Relaxed structures: In2SeS

One point defect at a time was put into In2SeS: S vacancy; Se-on-S antisite; In vacancy (next to 1 In and 3 Se). The perfect cell has 28 atoms. Its lattice was held, and the atoms relaxed.

A neutral S vacancy in In2SeS (R3m), 28-atom cell, relaxed in PBE+D3(BJ) (Quantum ESPRESSO):
{"group": "R3", "cell": {"a": 10.466, "c": 24.474}, "sites": [["In", "3a", 0, 0, 0.4616], ["In", "3a", 0, 0, 0.5757], ["In", "9b", 0.0502, 0.8113, 0.1281], ["In", "9b", 0.0533, 0.8125, 0.2422], ["In", "9b", 0.1474, 0.4366, 0.4588], ["In", "9b", 0.1665, 0.461, 0.5751], ["S", "9b", 0.0573, 0.8097, 0.6191], ["S", "9b", 0.1415, 0.4195, 0.9534], ["Se", "3a", 0, 0, 0.7329], ["Se", "9b", 0.0487, 0.8102, 0.4075], ["Se", "9b", 0.1459, 0.4298, 0.7398]]}

A neutral Se-on-S antisite in In2SeS (R3m), 28-atom cell, relaxed in PBE+D3(BJ) (Quantum ESPRESSO):
{"group": "R3", "cell": {"a": 10.466, "c": 24.474}, "sites": [["In", "3a", 0, 0, 0.4593], ["In", "3a", 0, 0, 0.5734], ["In", "9b", 0.046, 0.8084, 0.2406], ["In", "9b", 0.0473, 0.8091, 0.1267], ["In", "9b", 0.1398, 0.4237, 0.5739], ["In", "9b", 0.1431, 0.4273, 0.4601], ["S", "9b", 0.0456, 0.8099, 0.6208], ["S", "9b", 0.1425, 0.4303, 0.9539], ["Se", "3a", 0, 0, 0.7401], ["Se", "3a", 0, 0, 0.9598], ["Se", "9b", 0.0469, 0.8089, 0.4055], ["Se", "9b", 0.1421, 0.4279, 0.7396]]}

A neutral In vacancy (next to 1 In and 3 Se) in In2SeS (R3m), 28-atom cell, relaxed in PBE+D3(BJ) (Quantum ESPRESSO):
{"group": "R3", "cell": {"a": 10.466, "c": 24.474}, "sites": [["In", "3a", 0, 0, 0.9525], ["In", "9b", 0.0496, 0.8145, 0.6716], ["In", "9b", 0.0503, 0.8165, 0.5571], ["In", "9b", 0.1413, 0.4312, 0.0036], ["In", "9b", 0.1451, 0.436, 0.889], ["S", "3a", 0, 0, 0.3853], ["S", "9b", 0.0431, 0.8322, 0.03], ["S", "9b", 0.1443, 0.4261, 0.3867], ["Se", "3a", 0, 0, 0.164], ["Se", "9b", 0.0409, 0.8393, 0.863], ["Se", "9b", 0.146, 0.4265, 0.1674]]}
